Relaxed structures: Nb2O5

Films of Nb2O5 with (110) faces were cut to different thicknesses. Each has the bulk's composition, and bare surfaces. The in-plane lattice was held at the bulk's, and all atoms relaxed.

The (110) surface of Nb2O5 (C2/m), 3.7 Å film, relaxed in r2SCAN (VASP):
7
Lattice="3.9764 -0.002 0 -0.0768 6.7284 0 0 0 15.3095" pbc="T T F"
O 3.829 4.926 6.481
O 1.94 2.943 6.886
Nb 0.152 2.995 7.313
O -0.001 1.091 7.655
Nb 3.746 5.912 7.997
O 1.959 5.964 8.423
O 0.07 3.981 8.829

The (110) surface of Nb2O5 (C2/m), 3.7 Å film, relaxed in PBEsol (GPAW):
7
Lattice="3.9719 -0.0028 0 -0.0782 6.6737 0 0 0 15.3095" pbc="T T F"
O 3.811 4.883 6.486
O 1.933 2.924 6.897
Nb 0.164 2.976 7.316
O -0.001 1.082 7.655
Nb 3.729 5.858 7.993
O 1.959 5.911 8.412
O 0.081 3.951 8.824

The (110) surface of Nb2O5 (C2/m), 3.7 Å film, relaxed in PBE (SIESTA):
7
Lattice="4.007 -0.0015 0 -0.0765 6.7829 0 0 0 15.3095" pbc="T T F"
O 3.858 4.951 6.461
O 1.954 2.966 6.889
Nb 0.154 3.024 7.319
O 0 1.099 7.655
Nb 3.775 5.956 7.99
O 1.976 6.014 8.42
O 0.072 4.029 8.849

The (110) surface of Nb2O5 (C2/m), 7.3 Å film, relaxed in r2SCAN (VASP):
14
Lattice="3.9764 -0.002 0 -0.0768 6.7284 0 0 0 18.9733" pbc="T T F"
O 3.833 4.796 6.541
O 1.921 2.898 6.925
O 3.854 1.059 7.313
Nb 0.152 3.03 7.273
Nb 3.625 6.062 7.958
O 1.833 5.943 8.14
O 0.024 3.717 8.974
O 3.874 6.281 9.999
O 2.065 4.055 10.834
Nb 0.273 3.936 11.015
Nb 3.823 0.239 11.7
O 0.121 2.21 11.661
O 2.053 0.372 12.049
O 0.065 5.203 12.432

The (110) surface of Nb2O5 (C2/m), 7.3 Å film, relaxed in PBEsol (GPAW):
14
Lattice="3.9719 -0.0028 0 -0.0782 6.6737 0 0 0 18.9733" pbc="T T F"
O 3.825 4.715 6.542
O 1.913 2.846 6.98
O 3.848 1.016 7.328
Nb 0.158 2.981 7.305
Nb 3.61 5.97 7.96
O 1.835 5.862 8.137
O 0.019 3.699 8.981
O 3.872 6.217 9.993
O 2.056 4.054 10.836
Nb 0.282 3.946 11.013
O 0.122 2.227 11.645
Nb 3.811 0.262 11.668
O 2.057 0.397 11.993
O 0.067 5.201 12.431

The (110) surface of Nb2O5 (C2/m), 11.0 Å film, relaxed in r2SCAN (VASP):
21
Lattice="3.9764 -0.002 0 -0.0768 6.7284 0 0 0 22.6371" pbc="T T F"
O 3.821 4.81 6.546
O 1.9 2.859 6.798
Nb 0.136 2.997 7.197
O 3.857 1.044 7.461
Nb 3.642 6 8.033
O 1.846 5.899 8.195
O 0.021 3.704 8.891
O 3.89 6.015 10.107
O 2.028 4.03 10.844
Nb 0.252 4.018 10.901
O -0.001 2.181 11.319
Nb 3.722 0.342 11.736
O 1.946 0.33 11.793
O 0.007 5.074 12.53
O 3.953 0.656 13.746
O 2.051 5.19 14.442
Nb 0.255 5.089 14.604
O 0.117 3.316 15.176
Nb 3.839 1.363 15.44
O 2.074 1.501 15.839
O 0.076 6.279 16.091

The (110) surface of Nb2O5 (C2/m), 11.0 Å film, relaxed in PBEsol (GPAW):
21
Lattice="3.9719 -0.0028 0 -0.0782 6.6737 0 0 0 22.6371" pbc="T T F"
O 3.804 4.731 6.559
O 1.888 2.807 6.848
Nb 0.141 2.942 7.232
O 3.843 0.995 7.47
Nb 3.618 5.909 8.043
O 1.841 5.813 8.204
O 0.021 3.658 8.909
O 3.883 5.957 10.108
Nb 0.266 3.991 10.911
O 2.023 3.996 10.855
O -0.002 2.163 11.319
Nb 3.703 0.333 11.726
O 1.946 0.328 11.782
O 0.008 5.041 12.529
O 3.947 0.666 13.728
O 2.049 5.185 14.433
Nb 0.273 5.089 14.594
O 0.126 3.329 15.167
Nb 3.828 1.382 15.405
O 2.081 1.517 15.789
O 0.086 6.267 16.078

The (110) surface of Nb2O5 (C2/m), 11.0 Å film, relaxed in PBE (SIESTA):
21
Lattice="4.007 -0.0015 0 -0.0765 6.7829 0 0 0 22.6371" pbc="T T F"
O 3.846 4.852 6.51
O 1.91 2.888 6.758
Nb 0.133 3.026 7.168
O 3.883 1.055 7.412
Nb 3.666 6.058 8.001
O 1.852 5.962 8.162
O 0.024 3.706 8.887
O 3.922 6.055 10.092
Nb 0.255 4.053 10.906
O 2.048 4.06 10.856
O -0.001 2.199 11.319
Nb 3.75 0.343 11.732
O 1.957 0.336 11.781
O 0.007 5.124 12.545
O 3.981 0.69 13.75
O 2.076 5.217 14.475
Nb 0.263 5.121 14.636
O 0.122 3.342 15.225
Nb 3.873 1.37 15.469
O 2.095 1.508 15.879
O 0.083 6.327 16.127
